Relaxed structures: WSSe

In a sheet of WSSe, one S atom in 12 was replaced by N, P or Cl. All runs used one cell of 36 atoms, in which the atoms and the in-plane lattice relaxed.

N substituting for S in a sheet of WSSe, 1 in 12, spin-polarized, relaxed in PBEsol:
36
Lattice="11.0684 0 0 -5.5342 9.6033 0 0 0 16.3991" pbc="T T F"
S 3.689 0 6.486
Se 0.922 1.603 6.535
Se 6.465 1.601 6.529
Se 0.929 4.795 6.536
Se 6.463 4.809 6.536
Se 0.931 8.002 6.529
Se 6.456 8 6.535
S 9.214 0 6.681
S 3.685 3.203 6.671
S 9.221 3.199 6.682
S -1.85 6.401 6.671
S 3.687 6.404 6.682
W 5.419 0 8.181
W 11.037 0 8.226
W 2.84 1.524 8.184
W 8.327 1.601 8.233
W -0.028 3.2 8.233
W 5.508 3.203 8.22
W -2.737 4.8 8.23
W 2.797 4.803 8.23
W -0.027 6.4 8.22
W 5.506 6.404 8.233
W 2.793 8.002 8.233
W -2.694 8.079 8.184
N 3.685 0 9.167
S 9.218 0 9.786
S 3.683 3.16 9.757
S 9.22 3.2 9.79
S -1.851 6.443 9.757
S 3.686 6.403 9.79
Se 0.969 1.581 9.903
Se 6.418 1.575 9.901
Se 0.927 4.802 9.924
Se 6.461 4.801 9.924
Se -4.565 8.023 9.903
Se 0.884 8.028 9.901

P substituting for S in a sheet of WSSe, 1 in 12, relaxed in PBEsol:
36
Lattice="11.0974 0 0 -5.5487 9.6233 0 0 0 16.3991" pbc="T T F"
Se 0.924 1.602 6.508
Se 6.479 1.606 6.508
Se 0.929 4.811 6.512
Se 6.478 4.813 6.512
Se -4.625 8.021 6.508
Se 0.93 8.017 6.508
S 3.696 0 6.631
S 9.243 0 6.647
S 3.699 3.209 6.64
S 9.244 3.209 6.643
S -1.849 6.414 6.64
S 3.695 6.414 6.643
W 5.496 0 8.197
W 11.062 0 8.199
W 2.816 1.59 8.194
W 8.357 1.606 8.198
W -0.035 3.205 8.198
W 5.515 3.207 8.197
W -2.739 4.813 8.197
W 2.81 4.81 8.197
W -0.034 6.416 8.197
W 5.514 6.418 8.198
W -2.733 8.033 8.194
W 2.808 8.017 8.198
P 3.694 0 9.84
S 9.242 0 9.754
S 3.694 3.197 9.751
S 9.244 3.209 9.755
S -1.855 6.427 9.751
S 3.695 6.414 9.755
Se 0.941 1.599 9.886
Se 6.468 1.597 9.886
Se 0.929 4.811 9.885
Se 6.478 4.812 9.885
Se -4.608 8.025 9.886
Se 0.919 8.026 9.886

Cl substituting for S in a sheet of WSSe, 1 in 12, relaxed in PBEsol:
36
Lattice="11.0773 0 0 -5.5386 9.61 0 0 0 16.3991" pbc="T T F"
Se 0.939 1.612 6.497
Se 6.47 1.587 6.487
Se 0.922 4.819 6.514
Se 6.461 4.791 6.514
Se -4.599 7.998 6.497
Se 0.932 8.023 6.487
S 9.231 0 6.647
S 3.675 3.202 6.623
S 9.224 3.201 6.638
S -1.864 6.408 6.623
S 3.686 6.409 6.638
S 3.693 0 6.686
W 5.551 0 8.197
W 11.073 0 8.196
W 2.794 1.643 8.193
W 8.327 1.606 8.197
W -0.035 3.197 8.194
W 5.482 3.164 8.195
W -2.727 4.809 8.197
W 2.812 4.801 8.197
W -0.056 6.446 8.195
W 5.504 6.413 8.194
W -2.745 7.967 8.193
W 2.789 8.005 8.197
S 9.236 0 9.743
Cl 3.695 0 9.841
S 3.684 3.214 9.772
S 9.227 3.202 9.752
S -1.855 6.396 9.772
S 3.688 6.408 9.752
Se 0.923 1.614 9.895
Se 6.479 1.6 9.909
Se 0.917 4.821 9.874
Se 6.456 4.789 9.874
Se 0.94 8.01 9.909
Se 6.462 7.996 9.895
